Magnetic moments of HfMnSi2 (Immm)

The starting structure is that of HfFeSi2 (Immm), with Fe replaced by Mn.

Method
VASP relaxed the atoms and the lattice in PBE, with PBE PAW potentials (Si, Mn_pv, Hf_pv), a 520 eV cutoff, Gaussian smearing of 0.1 eV and 5×5×5 k-points along the computed cell's own vectors. The spins are collinear and spin–orbit coupling is left out, so no moment has an orbital part. An atom's moment is the part within a sphere round it, so the atoms' moments needn't add up to the cell's. In a test, such moments on V to Ni lay typically 0.2 to 0.4 μB from measured ordered moments. In a test, a search of spin orders like the one below ended with antiparallel spins for three in four known antiferromagnets, and with parallel ones for seven in eight ferromagnets.

Computing times, on virtual CPUs of a shared server
Method | k-points | Work | Runs | Total CPU time
PBE (VASP) | 5×5×5 | 1 cell of 24 atoms, relaxed | 6 | 7.3 h
A total includes any relaxation, mostly from another method's geometry, and further runs for band edges, spin states, other properties or references, whose cells and meshes can differ.

The PBE formation energy is against the pure elements, each relaxed by the same method, and has no fitted corrections. In a test on known compounds, such values lay typically 0.05 eV per atom from measured enthalpies, and over 0.18 in one case of ten. It doesn't show whether the crystal is stable against other compounds.

Structure
The crystal is orthorhombic (Immm). Its 24-atom cell in POSCAR format:
HfMnSi2
1.0
-5.1051 0 0
0 7.8529 0
2.5526 -3.9264 -8.5569
Si Mn Hf
12 6 6
Direct
0.8632 0.7136 0.7264
0.1368 0.2864 0.2736
0.1368 0.9872 0.2736
0.8632 0.0128 0.7264
0.2992 0.7992 0.5983
0.7008 0.2008 0.4017
0.255 0 0
0.745 0 0
0.7467 0.5 0
0.2885 0.2885 0.577
0.2533 0.5 0
0.7115 0.7115 0.423
0 0.2484 0
0 0 0.5
0.5 0.5 0.5
0 0.5 0.5
0 0.7516 0
0.5 0 0.5
0.4054 0.1665 0.8109
0.5946 0.8335 0.1891
0.5946 0.3556 0.1891
0.4054 0.6444 0.8109
0.8586 0.3586 0.7172
0.1414 0.6414 0.2828

Spin moments in μB, in the same order of atoms:
PBE: 0.02 0.02 −0.02 −0.02 0.00 0.00 0.00 0.00 0.00 0.00 0.00 0.00 0.00 1.44 −1.44 −1.44 0.00 1.44 −0.02 −0.02 0.02 0.02 0.00 0.00

Results
Net spin moment of the 24-atom cell: PBE gives 0.00 μB
Formation energy: PBE gives −0.668 eV/atom
Volume: PBE gives 14.29 Å³ per atom

In PBE the state given has antiparallel spins that cancel, and no gap or one of under 0.1 eV. Its spins started with sizes of 4 μB on some of the Mn. The crystal was first relaxed from a start with parallel spins, and two other patterns of signs were then tried at that geometry. The lower lay 3 meV per atom of Mn below the first state, so it was relaxed in its turn and is the one given. The first had parallel spins, with a net moment of 6.03 μB for this cell. So small a difference leaves the true order open. The relaxation kept the symmetry of the atoms and their starting spins. Any distortions of under 0.02 Å were then averaged out.